Relaxed structures: CaBGeP

Films of CaBGeP with (100) faces were cut to different thicknesses. Each has the bulk's composition, and bare surfaces. Indices refer to the conventional cell of the ordered crystal (P4/nmm). The in-plane lattice was held at the bulk's, and all atoms relaxed.

CaBGeP (P4/nmm), relaxed in PBEsol (GPAW):
{"group": "P4/nmm", "origin": 2, "cell": {"a": 3.986, "c": 8.966}, "sites": [["B", "2c", 0.25, 0.25, 0.3668], ["Ca", "2c", 0.25, 0.25, 0.8387], ["Ge", "2b", 0.25, 0.75, 0.5], ["P", "2c", 0.25, 0.25, 0.1559]]}

The (100) surface of CaBGeP (P4/nmm), 4.0 Å film, relaxed in PBEsol (GPAW):
8
Lattice="3.9859 0 0 0 8.9661 0 0 0 14.992" pbc="T T F"
P 0 1.354 6.327
Ge 1.993 4.402 6.506
Ca 0 7.45 6.772
B 0 3.073 6.962
B 1.993 5.893 8.03
Ca 1.993 1.516 8.22
Ge 0 4.564 8.486
P 1.993 7.612 8.665

The (100) surface of CaBGeP (P4/nmm), 6.0 Å film, relaxed in PBEsol (GPAW):
12
Lattice="3.9859 0 0 0 8.9661 0 0 0 16.9839" pbc="T T F"
P 0 1.432 6.295
Ge 1.993 4.466 6.442
Ca 0 7.551 6.611
B 0 3.202 6.724
Ca 1.993 1.648 8.492
Ge 0 4.467 8.492
B 1.993 5.573 8.492
P 1.993 7.556 8.492
B 0 3.202 10.26
Ca 0 7.551 10.373
Ge 1.993 4.466 10.542
P 0 1.432 10.689

The (100) surface of CaBGeP (P4/nmm), 8.0 Å film, relaxed in PBEsol (GPAW):
16
Lattice="3.9859 0 0 0 8.9661 0 0 0 18.9759" pbc="T T F"
P 0 1.341 6.304
Ge 1.993 4.322 6.613
Ca 0 7.34 6.705
B 0 3.072 6.859
Ca 1.993 1.428 8.375
Ge 0 4.47 8.527
B 1.993 5.612 8.492
P 1.993 7.541 8.527
P 0 1.425 10.449
Ge 1.993 4.496 10.449
B 0 3.354 10.484
Ca 0 7.538 10.601
B 1.993 5.894 12.116
Ca 1.993 1.626 12.271
Ge 0 4.644 12.363
P 1.993 7.625 12.672

The (100) surface of CaBGeP (P4/nmm), 10.0 Å film, relaxed in PBEsol (GPAW):
20
Lattice="3.9859 0 0 0 8.9661 0 0 0 20.9678" pbc="T T F"
P 0 1.417 6.299
Ge 1.993 4.409 6.602
Ca 0 7.522 6.618
B 0 3.15 6.844
Ca 1.993 1.501 8.428
B 1.993 5.653 8.533
P 1.993 7.589 8.459
Ge 0 4.5 8.559
P 0 1.44 10.484
B 0 3.318 10.484
Ge 1.993 4.531 10.484
Ca 0 7.642 10.484
Ge 0 4.5 12.409
B 1.993 5.653 12.435
Ca 1.993 1.501 12.54
P 1.993 7.589 12.509
B 0 3.15 14.124
Ge 1.993 4.409 14.366
Ca 0 7.522 14.35
P 0 1.417 14.668
